Mg3CdTe3S (R3m)

Mg3CdTe3S was derived from Mg3CdTe4 (P-43m) by replacing 25% of the Te by S in an ordered pattern.

How was it computed?
The geometry is from r2SCAN (our DFT code, 500 eV cutoff) under symmetry constraints. Single-point runs followed with the hybrid HSE06 (our DFT code). Values from PBEsol (our DFT code) follow a separate relaxation.

Computing times, on virtual CPUs of a shared AMD EPYC server
Method | k-points | One run
r2SCAN (our DFT code) | 4×4×4 | 37 s on 1 CPU
PBEsol (our DFT code) | 4×4×4 | 18 s on 1 CPU
rSCAN (GPAW) | 4×4×4 | not given
N12-SX (VASP) | 2×2×2 | not given
HSE06 (our DFT code) | 2×2×2 | 27 s on 1 CPU
One run is the wall time to compute the 8-atom cell from scratch, at fixed geometry with those k-points, plus any analysis of its bands, orbitals and charges, which differs between methods.

Spin-orbit coupling is left out of the properties listed below, though the crystal holds Te. The formation energy's elemental references include the S8 molecule.

Where are the atoms?
The crystal is trigonal (R3m). Its primitive cell in extended XYZ format, in Å:
8
Lattice="6.2893 -0.0069 -0.0069 -0.0069 6.2893 -0.0069 -0.0069 -0.0069 6.2893" pbc="T T T"
Mg 0.136 3.024 3.024
Mg 3.024 0.136 3.024
Mg 3.024 3.024 0.136
Cd 0.055 0.055 0.055
S 1.587 1.587 1.587
Te 1.619 4.69 4.69
Te 4.69 4.69 1.619
Te 4.69 1.619 4.69

What does the calculation predict?
Band gap (eV): r2SCAN gives 2.15, HSE06 gives 2.47, PBEsol gives 1.59
Formation energy (eV/atom): r2SCAN gives −1.034, PBEsol gives −0.814
Volume per atom (Å³): r2SCAN gives 31.10, PBEsol gives 30.57
Mean static permittivity: r2SCAN gives 8.0, PBEsol gives 8.7
Bulk modulus (GPa): PBEsol gives 41

In r2SCAN the gap is direct; the valence edge is mainly Te p.

What is known of its stability?
At 0 K, r2SCAN finds no imaginary vibration at the zone centre. Its r2SCAN energy of mixing from Mg3CdTe4 and Mg3CdS4 in the P-43m structure is +31 meV/atom.